Crystal record: Pb3Ge5 (R3m)

This crystal was derived from Sn3Ge5 (R3m; itself made from Ge by substitution) by replacing Sn by Pb.

Method
Our DFT code relaxed the cell in r2SCAN, with our DFT code's soft PAW datasets, plane waves to 500 eV, Gaussian smearing of 0.1 eV. A copy was also relaxed with PBEsol (our DFT code) and the machine-learned potential PET-MAD-S 1.6.

Computing times, on virtual CPUs of a shared AMD EPYC server
Method | k-points | One run
r2SCAN (our DFT code) | 10×10×10 | 3.4 min on 2 CPUs
PBEsol (our DFT code) | 10×10×10 | 5 min on 1 CPU
rSCAN (VASP) | 10×10×10 | not given
HSE06 (our DFT code) | 10×10×10 | 3 min on 16 CPUs
PET-MAD-S 1.6 | n/a | under 1 s on 1 CPU
One run is the wall time to compute the 8-atom cell from scratch, at fixed geometry with those k-points, plus any analysis of its bands, orbitals and charges, which differs between methods.

The cell's proportions changed by 32% as it relaxed. A machine-learned potential finds that this structure, once disturbed, distorts and gains at least 66 meV per atom. The density of states is a broadened average over interpolated bands, and can be 20% or more from the value at the Fermi level itself.

Properties
Formation energy (eV/atom): r2SCAN gives 0.188, PBEsol gives 0.203, PET-MAD-S 1.6 gives 0.180
Volume per atom (Å³): r2SCAN gives 28.43, PBEsol gives 27.85, PET-MAD-S 1.6 gives 28.85
Bulk modulus (GPa): PET-MAD-S 1.6 gives 37
Density of states at E_F (states/eV per atom): r2SCAN gives 0.33, PBEsol gives 0.37

It has no band gap in r2SCAN, and the states at the Fermi level are mainly Pb p and Ge p. It has none in HSE06 either.

Stability
At 0 K, PBEsol finds a vibration that is very soft or unstable. In r2SCAN it is unstable against its elements.

Structure
data_Pb3Ge5
_symmetry_space_group_name_H-M 'R3m'
_symmetry_Int_Tables_number 160
_cell_length_a 3.942
_cell_length_b 3.942
_cell_length_c 50.712
_cell_angle_alpha 90
_cell_angle_beta 90
_cell_angle_gamma 120
loop_
_atom_site_label
_atom_site_fract_x
_atom_site_fract_y
_atom_site_fract_z
Ge1 0 0 0.0151
Ge2 0 0 0.6987
Ge3 0 0 0.7473
Ge4 0 0 0.431
Ge5 0 0 0.4789
Pb1 0 0 0.1767
Pb2 0 0 0.2426
Pb3 0 0 0.9598